Relaxed structures: RbLiBr2

In RbLiBr2, a fraction x of the Li atoms was replaced by Na. Every composition used one cell of 8 atoms with 2 of these sites, and the atoms and the lattice relaxed.

RbLiBr2 (P4/nmm), relaxed in WC (GPAW):
{"group": "P4/nmm", "origin": 2, "cell": {"a": 5.026, "c": 9.633}, "sites": [["Br", "2a", 0.25, 0.75, 0], ["Br", "2c", 0.25, 0.25, 0.3436], ["Li", "2c", 0.25, 0.25, 0.0861], ["Rb", "2c", 0.25, 0.25, 0.6963]]}

RbLiBr2 (P4/nmm), relaxed in BEEF-vdW (VASP):
{"group": "P4/nmm", "origin": 2, "cell": {"a": 5.139, "c": 9.879}, "sites": [["Br", "2a", 0.25, 0.75, 0], ["Br", "2c", 0.25, 0.25, 0.3402], ["Li", "2c", 0.25, 0.25, 0.0867], ["Rb", "2c", 0.25, 0.25, 0.6965]]}

RbLiBr2 (P4/nmm), relaxed in LDA (SIESTA):
{"group": "P4/nmm", "origin": 2, "cell": {"a": 4.898, "c": 9.3}, "sites": [["Br", "2a", 0.25, 0.75, 0], ["Br", "2c", 0.25, 0.25, 0.3492], ["Li", "2c", 0.25, 0.25, 0.0895], ["Rb", "2c", 0.25, 0.25, 0.7021]]}

Rb2NaLiBr4 (P4mm), unstable to distortion according to a learned potential, relaxed in PBEsol (VASP):
{"group": "P4mm", "cell": {"a": 5.133, "c": 10.071}, "sites": [["Br", "1a", 0, 0, 0.3416], ["Br", "1b", 0.5, 0.5, 0.638], ["Br", "2c", 0, 0.5, 0.0255], ["Li", "1a", 0, 0, 0.0951], ["Na", "1b", 0.5, 0.5, 0.9118], ["Rb", "1a", 0, 0, 0.6673], ["Rb", "1b", 0.5, 0.5, 0.2951]]}

Rb2NaLiBr4 (P4mm), unstable to distortion according to a learned potential, relaxed in r2SCAN (our DFT code):
{"group": "P4mm", "cell": {"a": 5.189, "c": 10.048}, "sites": [["Br", "1a", 0, 0, 0.3417], ["Br", "1b", 0.5, 0.5, 0.6391], ["Br", "2c", 0, 0.5, 0.0203], ["Li", "1a", 0, 0, 0.094], ["Na", "1b", 0.5, 0.5, 0.9128], ["Rb", "1a", 0, 0, 0.6755], ["Rb", "1b", 0.5, 0.5, 0.2961]]}

Rb2NaLiBr4 (P4mm), unstable to distortion according to a learned potential, relaxed in WC (GPAW):
{"group": "P4mm", "cell": {"a": 5.151, "c": 10.144}, "sites": [["Br", "1a", 0, 0, 0.3413], ["Br", "1b", 0.5, 0.5, 0.639], ["Br", "2c", 0, 0.5, 0.0264], ["Li", "1a", 0, 0, 0.0949], ["Na", "1b", 0.5, 0.5, 0.9126], ["Rb", "1a", 0, 0, 0.6644], ["Rb", "1b", 0.5, 0.5, 0.295]]}

Rb2NaLiBr4 (P4mm), unstable to distortion according to a learned potential, relaxed in BEEF-vdW (VASP):
{"group": "P4mm", "cell": {"a": 5.276, "c": 10.251}, "sites": [["Br", "1a", 0, 0, 0.3399], ["Br", "1b", 0.5, 0.5, 0.6407], ["Br", "2c", 0, 0.5, 0.0184], ["Li", "1a", 0, 0, 0.0955], ["Na", "1b", 0.5, 0.5, 0.9129], ["Rb", "1a", 0, 0, 0.6764], ["Rb", "1b", 0.5, 0.5, 0.2979]]}

Rb2NaLiBr4 (P4mm), unstable to distortion according to a learned potential, relaxed in LDA (SIESTA):
{"group": "P4mm", "cell": {"a": 5.004, "c": 9.739}, "sites": [["Br", "1a", 0, 0, 0.3465], ["Br", "1b", 0.5, 0.5, 0.6329], ["Br", "2c", 0, 0.5, 0.0235], ["Li", "1a", 0, 0, 0.0959], ["Na", "1b", 0.5, 0.5, 0.9075], ["Rb", "1a", 0, 0, 0.6771], ["Rb", "1b", 0.5, 0.5, 0.2931]]}

RbNaBr2 (P4/nmm), unstable to distortion according to a learned potential, relaxed in PBEsol (VASP):
{"group": "P4/nmm", "origin": 2, "cell": {"a": 5.313, "c": 10.252}, "sites": [["Br", "2a", 0.25, 0.75, 0], ["Br", "2c", 0.25, 0.25, 0.3603], ["Na", "2c", 0.25, 0.25, 0.092], ["Rb", "2c", 0.25, 0.25, 0.6839]]}

RbNaBr2 (P4/nmm), unstable to distortion according to a learned potential, relaxed in r2SCAN (our DFT code):
{"group": "P4/nmm", "origin": 2, "cell": {"a": 5.345, "c": 10.255}, "sites": [["Br", "2a", 0.25, 0.75, 0], ["Br", "2c", 0.25, 0.25, 0.3585], ["Na", "2c", 0.25, 0.25, 0.0902], ["Rb", "2c", 0.25, 0.25, 0.6868]]}

RbNaBr2 (P4/nmm), unstable to distortion according to a learned potential, relaxed in BEEF-vdW (VASP):
{"group": "P4/nmm", "origin": 2, "cell": {"a": 5.426, "c": 10.492}, "sites": [["Br", "2a", 0.25, 0.75, 0], ["Br", "2c", 0.25, 0.25, 0.3575], ["Na", "2c", 0.25, 0.25, 0.0914], ["Rb", "2c", 0.25, 0.25, 0.6858]]}

RbNaBr2 (P4/nmm), unstable to distortion according to a learned potential, relaxed in LDA (SIESTA):
{"group": "P4/nmm", "origin": 2, "cell": {"a": 5.148, "c": 9.917}, "sites": [["Br", "2a", 0.25, 0.75, 0], ["Br", "2c", 0.25, 0.25, 0.3653], ["Na", "2c", 0.25, 0.25, 0.0962], ["Rb", "2c", 0.25, 0.25, 0.6921]]}
